Relaxed structures: ZrO2

The amount of N in ZrO2 was varied, by putting it in place of one O atom (3-fold site) in cells of 24 and 12 atoms. In each cell the atoms and the lattice relaxed.

N substituting for O (3-fold site) in ZrO2 (Pca21), 6.25% N, spin-polarized, relaxed in r2SCAN (VASP):
24
Lattice="-0.0163 5.1 5.1358 0.0351 -5.0739 5.1099 5.3139 -5.1137 -0.0033" pbc="T T T"
O 4.654 -5.461 1.954
O 3.896 -2.768 2.521
O 1.243 -2.345 2.511
Zr 5.17 -6.457 3.783
Zr 2.499 -3.75 3.809
Zr 5.133 -1.365 3.805
Zr 2.469 1.351 3.841
O 3.382 -5.45 4.491
O 0.711 -4.702 4.452
O 0.709 0.347 4.528
O 3.37 -0.346 4.553
O 4.123 -7.815 5.044
O 4.087 -2.742 5.079
O 1.455 -2.349 5.077
O 1.401 2.738 5.086
Zr 2.872 -6.508 6.338
Zr 0.184 -3.678 6.351
Zr 2.825 -1.348 6.367
Zr 0.157 1.378 6.373
O 4.618 -5.453 7.055
N 1.967 -4.741 7.068
O 1.966 0.382 7.06
O 3.878 -2.753 7.624
O 1.247 -2.302 7.635

N substituting for O (3-fold site) in ZrO2 (Pca21), 6.25% N, spin-polarized, relaxed in LDA (Quantum ESPRESSO):
24
Lattice="-0.0163 5.0434 5.0682 0.0294 -5.0183 5.0433 5.234 -5.0547 -0.0057" pbc="T T T"
O 4.597 -5.412 1.914
O 3.855 -2.744 2.488
O 1.24 -2.317 2.479
Zr 5.091 -6.39 3.741
Zr 2.458 -3.701 3.768
Zr 5.049 -1.352 3.764
Zr 2.424 1.34 3.791
O 3.322 -5.408 4.415
O 0.688 -4.633 4.386
O 3.313 -0.355 4.484
O 0.686 0.358 4.468
O 4.039 -7.743 4.974
O 4.002 -2.724 5.012
O 1.41 -2.301 5.006
O 1.355 2.723 5.016
Zr 2.821 -6.434 6.262
Zr 0.186 -3.63 6.274
Zr 2.787 -1.337 6.29
Zr 0.158 1.367 6.298
O 4.547 -5.403 6.953
N 1.935 -4.684 6.974
O 1.944 0.39 6.958
O 3.836 -2.73 7.522
O 1.244 -2.265 7.534

N substituting for O (3-fold site) in ZrO2 (Pca21), 12.5% N, spin-polarized, relaxed in r2SCAN (VASP):
12
Lattice="-0.0529 5.0983 0.0273 0.0195 0.0274 5.1446 5.2968 -0.0549 0.0201" pbc="T T T"
Zr 0.132 1.405 1.261
Zr 2.8 3.66 1.265
N 1.954 0.355 1.954
O 4.584 4.691 1.994
O 3.853 2.288 2.547
O 1.211 2.792 2.549
Zr 5.109 3.716 3.845
Zr 2.468 1.333 3.882
O 0.688 0.38 4.496
O 3.329 4.739 4.59
O 4.072 2.355 5.114
O 1.408 2.749 5.125

N substituting for O (3-fold site) in ZrO2 (Pca21), 12.5% N, spin-polarized, relaxed in LDA (Quantum ESPRESSO):
12
Lattice="-0.0476 5.0373 0.0259 0.0161 0.0261 5.0756 5.22 -0.0496 0.0167" pbc="T T T"
Zr 0.139 1.39 1.248
Zr 2.763 3.619 1.252
N 1.93 0.358 1.926
O 4.527 4.627 1.957
O 3.816 2.257 2.513
O 1.213 2.758 2.512
Zr 2.426 1.324 3.832
Zr 5.035 3.668 3.799
O 0.665 0.392 4.438
O 3.279 4.67 4.514
O 3.995 2.317 5.041
O 1.366 2.739 5.048
